Relaxed structures: ZnO

The crystal structure of ZnO was changed from wurtzite to rocksalt or zinc blende. The composition was held, and the atoms and the lattice relaxed within each structure's symmetry.

ZnO (P63mc), relaxed in PBE+U (Quantum ESPRESSO):
{"group": "P6_3mc", "cell": {"a": 3.289, "c": 5.3}, "sites": [["O", "2b", "1/3", "2/3", 0.3799], ["Zn", "2b", "1/3", "2/3", 0.0004]]}

ZnO (Fm-3m), relaxed in PBE+U (Quantum ESPRESSO):
{"group": "Fm-3m", "cell": {"a": 4.336}, "sites": [["O", "4b", 0, 0, 0.5], ["Zn", "4a", 0, 0, 0]]}

ZnO (F-43m), relaxed in PBE+U (Quantum ESPRESSO):
{"group": "F-43m", "cell": {"a": 4.631}, "sites": [["O", "4d", 0.25, 0.25, 0.75], ["Zn", "4a", 0, 0, 0]]}
